Relaxed structures: Pd2Te3Se

One point defect at a time was put into Pd2Te3Se: Pd vacancy (next to 2 Se and 4 Te); Pd vacancy (next to 1 Se and 5 Te); Te interstitial. The perfect cell has 24 atoms. Its lattice was held, and the atoms relaxed.

Pd2Te3Se (P21), relaxed in r2SCAN+rVV10:
{"group": "P2_1", "cell": {"a": 6.523, "b": 6.531, "c": 6.564, "beta": 90.07}, "sites": [["Pd", "2a", 0.2513, 0.5027, 0.9942], ["Pd", "2a", 0.2584, 0.9965, 0.4995], ["Se", "2a", 0.3701, 0.6223, 0.62], ["Te", "2a", 0.1242, 0.8757, 0.1268], ["Te", "2a", 0.1285, 0.3754, 0.3787], ["Te", "2a", 0.3802, 0.1273, 0.8702]]}

A neutral Pd vacancy (next to 2 Se and 4 Te) in Pd2Te3Se (P21), 24-atom cell, relaxed in r2SCAN+rVV10:
23
Lattice="-6.5511 0 6.5431 6.5639 -6.531 -0.0206 6.5639 6.531 -0.0206" pbc="T T T"
Te 9.064 -2.479 0.817
Te 7.466 0.788 0.773
Te 2.57 -2.488 0.885
Te 0.765 0.791 0.873
Pd 6.544 -3.259 1.607
Pd 6.55 3.245 1.606
Pd 3.274 0.028 1.663
Se 4.004 2.483 2.34
Se 4.099 -3.931 2.42
Te 5.77 -0.776 2.399
Te -0.901 -0.839 2.468
Te 0.871 -4.125 4.016
Se 2.553 -0.713 4.092
Te 0.839 2.446 4.064
Se 2.488 5.686 4.238
Pd 3.281 -3.255 4.842
Pd 3.306 3.266 4.833
Pd 0.035 -0.014 4.872
Pd 6.596 -0.022 4.871
Te 4.056 0.796 5.63
Te -0.797 -2.456 5.672
Te -2.518 0.732 5.668
Te -0.846 4.077 5.728

A neutral Pd vacancy (next to 2 Se and 4 Te) in Pd2Te3Se (P21), 24-atom cell, relaxed in rVV10:
23
Lattice="-6.6446 0 6.665 6.676 -6.6805 -0.0024 6.676 6.6805 -0.0024" pbc="T T T"
Te 7.622 0.802 0.801
Te 2.605 -2.544 0.912
Te 9.217 -2.509 0.866
Te 0.779 0.8 0.892
Pd 6.658 -3.336 1.664
Pd 3.338 0.031 1.711
Pd 6.658 3.318 1.665
Se 4.092 2.536 2.411
Se 4.183 -4.053 2.484
Te -0.941 -0.849 2.516
Te 5.879 -0.794 2.469
Te 0.901 -4.221 4.104
Te 0.862 2.5 4.147
Se 2.593 -0.742 4.195
Se 2.551 5.807 4.303
Pd 3.371 3.346 4.945
Pd 3.354 -3.321 4.954
Pd 0.053 -0.022 4.972
Pd 6.729 -0.023 4.989
Te -0.796 -2.518 5.804
Te -2.538 0.758 5.777
Te 4.143 0.831 5.772
Te -0.845 4.18 5.857

A neutral Pd vacancy (next to 1 Se and 5 Te) in Pd2Te3Se (P21), 24-atom cell, relaxed in r2SCAN+rVV10:
23
Lattice="-6.5511 0 6.5431 6.5639 -6.531 -0.0206 6.5639 6.531 -0.0206" pbc="T T T"
Te 9.1 -2.48 0.81
Te 7.339 0.774 0.814
Te 0.84 0.872 0.825
Te 2.5 -2.496 0.901
Pd 9.843 0.016 1.639
Pd 6.533 3.251 1.618
Pd 3.28 0.016 1.674
Se 4.085 2.522 2.328
Se 3.942 -4.064 2.431
Te 5.722 -0.876 2.438
Te -0.79 -0.791 2.445
Te 0.865 2.442 3.994
Te 0.813 -4.041 4.087
Se 2.518 -0.772 4.101
Se 2.493 5.711 4.09
Pd 3.295 -3.24 4.84
Pd 3.3 3.286 4.84
Pd 0.046 -0.016 4.878
Pd 6.617 -0.02 4.859
Te -2.49 0.784 5.684
Te 4.122 0.837 5.679
Te -0.773 4.02 5.665
Te -0.806 -2.457 5.77

A neutral Pd vacancy (next to 1 Se and 5 Te) in Pd2Te3Se (P21), 24-atom cell, relaxed in rVV10:
23
Lattice="-6.6446 0 6.665 6.676 -6.6805 -0.0024 6.676 6.6805 -0.0024" pbc="T T T"
Te 0.86 0.9 0.841
Te 2.554 -2.547 0.925
Te 9.238 -2.531 0.853
Te 7.467 0.795 0.85
Pd 3.347 0.022 1.721
Pd 10.015 0.016 1.707
Pd 6.648 3.329 1.673
Se 4.154 2.571 2.402
Se 4.041 -4.163 2.499
Te 5.828 -0.905 2.511
Te -0.799 -0.807 2.498
Te 0.891 2.495 4.071
Te 0.841 -4.135 4.175
Se 2.562 -0.803 4.191
Se 2.537 5.834 4.174
Pd 3.361 -3.311 4.953
Pd 0.066 -0.014 4.981
Pd 6.745 -0.019 4.98
Pd 3.372 3.36 4.95
Te -2.509 0.809 5.8
Te 4.208 0.853 5.816
Te -0.774 4.114 5.786
Te -0.804 -2.506 5.898

A neutral Te interstitial in Pd2Te3Se (P21), 24-atom cell, relaxed in r2SCAN+rVV10:
25
Lattice="-6.5511 0 6.5431 6.5639 -6.531 -0.0206 6.5639 6.531 -0.0206" pbc="T T T"
Te 8.684 -2.372 0.723
Te 0.777 0.725 0.89
Te 7.363 0.733 0.859
Te 2.571 -2.649 0.982
Se 4.418 2.685 1.273
Pd 6.73 3.277 1.56
Pd 6.409 -3.396 1.705
Pd 3.138 -0.305 1.835
Pd 9.782 -0.111 1.802
Se 4.043 -4.25 2.537
Te 5.688 -0.964 2.53
Te -0.884 -0.919 2.579
Se 3.825 1.676 3.25
Te 0.773 -4.193 4.071
Te 0.756 2.327 4.148
Se 2.456 5.571 4.15
Te 2.291 -1.049 4.24
Pd 3.217 -3.446 4.844
Pd 6.654 -0.08 4.913
Pd -0.14 -0.076 5.011
Pd 3.148 3.225 5.067
Te -0.866 4.104 5.586
Te -0.921 -2.587 5.765
Te -2.67 0.6 5.776
Te 4.178 0.678 6.025

A neutral Te interstitial in Pd2Te3Se (P21), 24-atom cell, relaxed in rVV10:
25
Lattice="-6.6446 0 6.665 6.676 -6.6805 -0.0024 6.676 6.6805 -0.0024" pbc="T T T"
Te 8.844 -2.397 0.768
Te 0.793 0.742 0.898
Te 7.487 0.757 0.899
Te 2.599 -2.717 1.013
Se 4.458 2.728 1.318
Pd 6.814 3.359 1.619
Pd 6.544 -3.476 1.756
Pd 3.189 -0.321 1.858
Pd 9.96 -0.106 1.886
Se 4.136 -4.348 2.604
Te 5.785 -0.994 2.596
Te -0.888 -0.935 2.638
Se 3.879 1.69 3.345
Te 0.804 -4.295 4.157
Te 0.796 2.383 4.234
Se 2.502 5.691 4.243
Te 2.361 -1.074 4.335
Pd 3.299 -3.527 4.96
Pd 6.774 -0.081 5.031
Pd -0.113 -0.076 5.114
Pd 3.222 3.312 5.189
Te -0.857 4.195 5.709
Te -0.918 -2.637 5.88
Te -2.691 0.608 5.883
Te 4.269 0.707 6.181
